Relaxed structures: FeNi3

A uniaxial stress strained FeNi3 along [111]. Positive strain is tensile. The atoms and the rest of the lattice relaxed, so that the only stress is the imposed one.

FeNi3 (Pm-3m), +0.5% uniaxial strain along [111], spin-polarized, relaxed in PBEsol (Quantum ESPRESSO):
{"group": "R-3m", "cell": {"a": 4.926, "c": 6.071}, "sites": [["Fe", "3a", 0, 0, 0], ["Ni", "9e", 0, 0.5, 0]]}

FeNi3 (Pm-3m), +1% uniaxial strain along [111], spin-polarized, relaxed in PBEsol (Quantum ESPRESSO):
{"group": "R-3m", "cell": {"a": 4.921, "c": 6.101}, "sites": [["Fe", "3a", 0, 0, 0], ["Ni", "9e", 0, 0.5, 0]]}

FeNi3 (Pm-3m), +1.5% uniaxial strain along [111], spin-polarized, relaxed in PBEsol (Quantum ESPRESSO):
{"group": "R-3m", "cell": {"a": 4.916, "c": 6.131}, "sites": [["Fe", "3a", 0, 0, 0], ["Ni", "9e", 0, 0.5, 0]]}

FeNi3 (Pm-3m), +1.5% uniaxial strain along [111], other dimensions held, spin-polarized, relaxed in PBEsol (Quantum ESPRESSO):
{"group": "R-3m", "cell": {"a": 4.932, "c": 6.131}, "sites": [["Fe", "3a", 0, 0, 0], ["Ni", "9e", 0, 0.5, 0]]}
